Relaxed structures: HfSn2GeO8

In HfSn2GeO8, every Sn atom was replaced by Si, Ti or Pb. Each began in the structure of HfSn2GeO8, and the atoms and the lattice relaxed within its symmetry.

HfSn2GeO8 (Cmmm), relaxed in r2SCAN+rVV10:
{"group": "Cmmm", "cell": {"a": 6.6, "b": 6.628, "c": 6.262}, "sites": [["Ge", "2d", 0, 0, 0.5], ["Hf", "2a", 0, 0, 0], ["O", "4i", 0, 0.3088, 0], ["O", "4j", 0, 0.2902, 0.5], ["O", "8o", 0.1884, 0, 0.268], ["Sn", "4l", 0, 0.5, 0.2577]]}

HfSi2GeO8 (Cmmm), relaxed in PBEsol:
{"group": "Cmmm", "cell": {"a": 6.173, "b": 6.345, "c": 5.757}, "sites": [["Ge", "2d", 0, 0, 0.5], ["Hf", "2a", 0, 0, 0], ["O", "4i", 0, 0.3245, 0], ["O", "4j", 0, 0.312, 0.5], ["O", "8o", 0.2124, 0, 0.2663], ["Si", "4l", 0, 0.5, 0.2574]]}

HfSi2GeO8 (Cmmm), relaxed in r2SCAN+rVV10:
{"group": "Cmmm", "cell": {"a": 6.137, "b": 6.321, "c": 5.746}, "sites": [["Ge", "2d", 0, 0, 0.5], ["Hf", "2a", 0, 0, 0], ["O", "4i", 0, 0.3246, 0], ["O", "4j", 0, 0.3111, 0.5], ["O", "8o", 0.2127, 0, 0.2676], ["Si", "4l", 0, 0.5, 0.2579]]}

HfTi2GeO8 (Cmmm), relaxed in r2SCAN+rVV10:
{"group": "Cmmm", "cell": {"a": 6.464, "b": 6.528, "c": 6.022}, "sites": [["Ge", "2d", 0, 0, 0.5], ["Hf", "2a", 0, 0, 0], ["O", "4i", 0, 0.3141, 0], ["O", "4j", 0, 0.2997, 0.5], ["O", "8o", 0.1971, 0, 0.2705], ["Ti", "4l", 0, 0.5, 0.2579]]}

HfPb2GeO8 (Cmmm), relaxed in PBEsol:
{"group": "Cmmm", "cell": {"a": 6.813, "b": 6.816, "c": 6.451}, "sites": [["Ge", "2d", 0, 0, 0.5], ["Hf", "2a", 0, 0, 0], ["O", "4i", 0, 0.3006, 0], ["O", "4j", 0, 0.2815, 0.5], ["O", "8o", 0.1794, 0, 0.2663], ["Pb", "4l", 0, 0.5, 0.2577]]}

HfPb2GeO8 (Cmmm), relaxed in r2SCAN+rVV10:
{"group": "Cmmm", "cell": {"a": 6.776, "b": 6.781, "c": 6.433}, "sites": [["Ge", "2d", 0, 0, 0.5], ["Hf", "2a", 0, 0, 0], ["O", "4i", 0, 0.3013, 0], ["O", "4j", 0, 0.2808, 0.5], ["O", "8o", 0.1804, 0, 0.2676], ["Pb", "4l", 0, 0.5, 0.2582]]}

HfTi2GeO8 (Cmmm), held on the lattice of HfSn2GeO8, relaxed in r2SCAN+rVV10:
{"group": "Cmmm", "cell": {"a": 6.6, "b": 6.628, "c": 6.262}, "sites": [["Ge", "2d", 0, 0, 0.5], ["Hf", "2a", 0, 0, 0], ["O", "4i", 0, 0.3152, 0], ["O", "4j", 0, 0.3041, 0.5], ["O", "8o", 0.1944, 0, 0.27], ["Ti", "4l", 0, 0.5, 0.2592]]}
